Relaxed structures: AgCrTe2

In AgCrTe2, every Ag atom was replaced by Cu or Au. Each began in the structure of AgCrTe2, and the atoms and the lattice relaxed within its symmetry.

CuCrTe2 (Cm), spin-polarized, not the ground state, relaxed in PBEsol (GPAW):
{"group": "Cm", "cell": {"a": 6.862, "b": 4.0, "c": 6.974, "beta": 109.37}, "sites": [["Cr", "2a", 0.3526, 0.5, 0.5594], ["Cu", "2a", 0.4908, 0.5, 0.969], ["Te", "2a", 0.0977, 0.5, 0.7971], ["Te", "2a", 0.1161, 0, 0.3461]]}

AuCrTe2 (Cm), spin-polarized, not the ground state, relaxed in r2SCAN (VASP):
{"group": "Cm", "cell": {"a": 7.15, "b": 4.172, "c": 7.384, "beta": 108.79}, "sites": [["Au", "2a", 0.4948, 0.5, 0.9848], ["Cr", "2a", 0.3515, 0.5, 0.5546], ["Te", "2a", 0.0894, 0.5, 0.7737], ["Te", "2a", 0.1215, 0, 0.3585]]}

AuCrTe2 (Cm), spin-polarized, not the ground state, relaxed in PBEsol (GPAW):
{"group": "Cm", "cell": {"a": 7.021, "b": 4.097, "c": 7.259, "beta": 108.66}, "sites": [["Au", "2a", 0.4942, 0.5, 0.9832], ["Cr", "2a", 0.3531, 0.5, 0.5586], ["Te", "2a", 0.0873, 0.5, 0.7675], ["Te", "2a", 0.1226, 0, 0.3622]]}

AuCrTe2 (Cm), held on the lattice of AgCrTe2, spin-polarized, relaxed in r2SCAN (VASP):
{"group": "Cm", "cell": {"a": 7.001, "b": 4.084, "c": 7.704, "beta": 107.82}, "sites": [["Au", "2a", 0.5, 0.5, 0.0038], ["Cr", "2a", 0.1496, 0, 0.4475], ["Te", "2a", 0.381, 0.5, 0.6461], ["Te", "2a", 0.4122, 0, 0.231]]}

AuCrTe2 (Cm), held on the lattice of AgCrTe2, spin-polarized, relaxed in PBEsol (GPAW):
{"group": "Cm", "cell": {"a": 6.835, "b": 4.019, "c": 7.537, "beta": 107.74}, "sites": [["Au", "2a", 0.4988, 0.5, 0.9922], ["Cr", "2a", 0.3518, 0.5, 0.5565], ["Te", "2a", 0.0857, 0.5, 0.7658], ["Te", "2a", 0.1209, 0, 0.3572]]}
